Y3Ni2Ag3 (P-62m)

Y3Ni2Ag3 was modelled from Y3Rh2Ag3 (P-62m) by replacing Rh by Ni.

Method
VASP relaxed the cell in r2SCAN, with PBE PAW potentials (Ni, Y_sv, Ag), a 450 eV cutoff, Gaussian smearing of 0.1 eV. A copy was also relaxed with PBEsol (VASP) and the machine-learned potential PET-OMat-S.

Computing times, on virtual CPUs of a shared Intel Xeon server
Method | k-points | One run
r2SCAN (VASP) | 6×6×10 | not given
PBEsol (VASP) | 6×6×10 | not given
PET-OMat-S | n/a | under 1 s on 1 CPU
PBEsol+DMFT (w2dynamics) | 10×6×6 | 6.8 min on 8 CPUs
One run is the wall time to compute the 8-atom cell from scratch, at fixed geometry with those k-points, plus any analysis of its bands, orbitals and charges, which differs between methods. DMFT's k-points and times are for primitive cells, which can have fewer atoms, and one run covers its bands and all the iterations of its loop.

The properties listed below are for a state with no moment on Ni. The density of states is a broadened average over interpolated bands, and can be 20% or more from the value at the Fermi level itself.

Structure
The crystal is hexagonal (P-62m). Its primitive cell in fractional coordinates:
a, b, c = 7.18, 7.18, 3.64 Å; α, β, γ = 90°, 90°, 120°
Y 0.4139 0 0
Y 0.5861 0.5861 0
Y 0 0.4139 0
Ni 0.3333 0.6667 0.5
Ni 0.6667 0.3333 0.5
Ag 0.7667 0 0.5
Ag 0.2333 0.2333 0.5
Ag 0 0.7667 0.5

Properties
Property | Method and value
Formation energy (eV/atom) | r2SCAN gives −0.346, PBEsol gives −0.362, PET-OMat-S gives −0.384
Volume per atom (Å³) | r2SCAN gives 20.31, PBEsol gives 19.61, PET-OMat-S gives 20.60
Bulk modulus (GPa) | PET-OMat-S gives 73
Density of states at E_F (states/eV per atom) | r2SCAN gives 0.68, PBEsol gives 0.71

It has no band gap in r2SCAN. Dynamical mean-field theory (PBEsol+DMFT in w2dynamics; U = 8.5 eV and J = 0.93 eV on Ni d) describes the paramagnet at 600 K. Such results depend on U and J. The paramagnet is a Fermi liquid. It has a mass enhancement of 1.1 and no large unscreened d moment.

Stability
At 0 K, PET-OMat-S finds no imaginary vibration in a supercell of 16 atoms.